Crystal record: Sr3Zr2PbO9 (P4/mmm)

This crystal was derived from Sr3Ti2SnO9 (P4/mmm; itself made from SrTiO3 by substitution) by replacing Ti by Zr, then replacing Sn by Pb.

r2SCAN: meta-GGA DFT (VASP), gave the structure
HSE06@PBE: hybrid DFT (GPAW), at the r2SCAN geometry
PBE: plane-wave DFT (VASP), relaxed for itself

Computing times, on virtual CPUs of a shared server
Method | k-points | One run
r2SCAN (VASP) | 7×7×2 | not given
r2SCAN (GPAW) | 7×7×2 | 26 min on 8 CPUs
PBE (VASP) | 7×7×2 | not given
mBJ (VASP) | 7×7×2 | not given
HSE06@PBE (GPAW) | 4×4×1 | 3.1 min on 4 CPUs
One run is the wall time to compute the 15-atom cell from scratch, at fixed geometry with those k-points, plus any analysis of its bands, orbitals and charges, which differs between methods.

A machine-learned potential finds that this structure, once disturbed, distorts and gains at least 30 meV per atom. Spin-orbit coupling is left out of the properties listed below, though the crystal holds Pb.

The crystal is tetragonal (P4/mmm). Its primitive cell in extended XYZ format, in Å:
15
Lattice="-4.181 0 0 0 -4.181 0 0 0 12.5014" pbc="T T T"
O -2.09 0 0
O -2.09 -2.09 10.373
O 0 -2.09 0
O -2.09 0 4.196
O -2.09 -2.09 2.129
O 0 -2.09 4.196
O -2.09 0 8.306
O -2.09 -2.09 6.251
O 0 -2.09 8.306
Zr -2.09 -2.09 4.189
Zr -2.09 -2.09 8.313
Sr 0 0 10.402
Sr 0 0 2.099
Sr 0 0 6.251
Pb -2.09 -2.09 0

Method | Band gap (eV) | Formation energy (eV/atom) | Volume per atom (Å³) | Harmonic-mean electron mass (m_e)
r2SCAN | 1.59 | −3.014 | 14.57 | 0.374
HSE06@PBE | 2.38 | n/a | n/a | n/a
PBE | 1.11 | −2.716 | 14.90 | 0.345

In r2SCAN the gap is indirect; the valence edge is mainly O p; the conduction edge is mainly Pb s and O p.

At 0 K, the machine-learned potential SevenNet-l3i5 finds it unstable, with imaginary vibration at the zone centre (down to 87i cm⁻¹).